Relaxed structures: Mo2Ru3Co3

One point defect at a time was put into Mo2Ru3Co3: Co vacancy; Mo vacancy (site 1 of 2). The perfect cell has 24 atoms. Its lattice was held, and the atoms relaxed.

A neutral Co vacancy in Mo2Ru3Co3 (P-6m2), 24-atom cell, relaxed in r2SCAN:
23
Lattice="-2.652 -4.5935 4.178 5.3041 0 4.178 -2.652 4.5935 4.178" pbc="T T T"
Co 1.251 0.762 2.082
Mo 0.029 -3.071 4.236
Ru -1.292 -0.737 4.182
Ru 1.287 -0.743 4.178
Mo -2.647 1.528 4.178
Ru -0.008 1.487 4.175
Co 2.677 2.988 6.25
Mo 2.65 -1.551 6.263
Mo -2.63 -1.544 6.267
Co -0.035 -1.464 6.274
Co -3.901 0.78 6.284
Co -1.343 0.8 6.273
Co 1.344 0.788 6.26
Co 3.939 0.763 6.261
Co -2.662 3.035 6.274
Mo 0.016 3.074 6.271
Mo 0.022 -3.083 8.298
Ru 2.637 -3.122 8.34
Ru 1.37 3.861 8.341
Ru 1.283 -0.752 8.356
Ru -4.011 -0.735 8.356
Ru -1.282 -0.723 8.373
Ru -0.006 1.477 8.371

A neutral Co vacancy in Mo2Ru3Co3 (P-6m2), 24-atom cell, relaxed in PBEsol:
23
Lattice="-2.6404 -4.5733 4.1633 5.2808 0 4.1633 -2.6404 4.5733 4.1633" pbc="T T T"
Co 1.248 0.756 2.077
Mo 0.031 -3.061 4.225
Ru -1.287 -0.734 4.165
Ru 1.28 -0.739 4.163
Mo -2.635 1.522 4.163
Ru -0.008 1.481 4.162
Mo -2.619 -1.537 6.245
Co -0.031 -1.459 6.249
Mo 2.633 -1.548 6.242
Co 1.342 0.785 6.235
Co 3.922 0.762 6.238
Co 2.663 2.982 6.228
Mo 0.016 3.067 6.248
Co -3.892 0.776 6.262
Co -1.339 0.796 6.252
Co -2.649 3.019 6.255
Mo 0.026 -3.07 8.265
Ru 2.628 -3.107 8.313
Ru -3.995 -0.733 8.326
Ru -1.276 -0.722 8.34
Ru 1.278 -0.747 8.328
Ru -0.005 1.473 8.336
Ru 1.363 3.841 8.317

A neutral Mo vacancy (site 1 of 2) in Mo2Ru3Co3 (P-6m2), 24-atom cell, spin-polarized, relaxed in r2SCAN:
{"group": "R32", "cell": {"a": 9.187, "c": 12.534}, "sites": [["Co", "9e", 0, 0.1678, 0.5], ["Co", "18f", 0.0011, 0.1605, 0.1628], ["Mo", "6c", 0, 0, 0.3373], ["Mo", "9e", 0, 0.6687, 0.5], ["Ru", "9d", 0, 0.4951, 0], ["Ru", "18f", 0.0019, 0.4957, 0.6643]]}

A neutral Mo vacancy (site 1 of 2) in Mo2Ru3Co3 (P-6m2), 24-atom cell, spin-polarized, relaxed in PBEsol:
{"group": "R32", "cell": {"a": 9.147, "c": 12.49}, "sites": [["Co", "9e", 0, 0.1642, 0.5], ["Co", "18f", 0.0021, 0.1614, 0.165], ["Mo", "6c", 0, 0, 0.3343], ["Mo", "9e", 0, 0.6674, 0.5], ["Ru", "9d", 0, 0.4932, 0], ["Ru", "18f", 0.0026, 0.4959, 0.6645]]}
